Relaxed structures: GaBiO4

Biaxial strain was applied to GaBiO4 in the (0001) plane. Positive strain is tensile. The atoms and the rest of the lattice relaxed, so that the only stress is the imposed one.

GaBiO4 (P3121), -3% biaxial strain in the (0001) plane, relaxed in PBE (VASP):
{"group": "P3_121", "cell": {"a": 5.14, "c": 12.74}, "sites": [["Bi", "3b", 0, 0.4392, "1/6"], ["Ga", "3a", 0, 0.4382, "2/3"], ["O", "6c", 0.0339, 0.6558, 0.7885], ["O", "6c", 0.0589, 0.6829, 0.2997]]}

GaBiO4 (P3121), -1.5% biaxial strain in the (0001) plane, relaxed in PBE (VASP):
{"group": "P3_121", "cell": {"a": 5.22, "c": 12.632}, "sites": [["Bi", "3b", 0, 0.4391, "1/6"], ["Ga", "3a", 0, 0.4395, "2/3"], ["O", "6c", 0.0406, 0.6595, 0.7887], ["O", "6c", 0.0667, 0.6857, 0.2997]]}

GaBiO4 (P3121), +1.5% biaxial strain in the (0001) plane, relaxed in PBE (VASP):
{"group": "P3_121", "cell": {"a": 5.379, "c": 12.45}, "sites": [["Bi", "3b", 0, 0.441, "1/6"], ["Ga", "3a", 0, 0.4436, "2/3"], ["O", "6c", 0.0547, 0.6682, 0.7887], ["O", "6c", 0.0829, 0.6919, 0.2996]]}

GaBiO4 (P3121), +3% biaxial strain in the (0001) plane, relaxed in PBE (VASP):
{"group": "P3_121", "cell": {"a": 5.458, "c": 12.367}, "sites": [["Bi", "3b", 0, 0.4428, "1/6"], ["Ga", "3a", 0, 0.4463, "2/3"], ["O", "6c", 0.062, 0.6729, 0.7885], ["O", "6c", 0.091, 0.6956, 0.2993]]}

GaBiO4 (P3121), +3% biaxial strain in the (0001) plane, other dimensions held, relaxed in PBE (VASP):
{"group": "P3_121", "cell": {"a": 5.458, "c": 12.537}, "sites": [["Bi", "3b", 0, 0.4458, "1/6"], ["Ga", "3a", 0, 0.4492, "2/3"], ["O", "6c", 0.0652, 0.6745, 0.7876], ["O", "6c", 0.0939, 0.697, 0.2982]]}
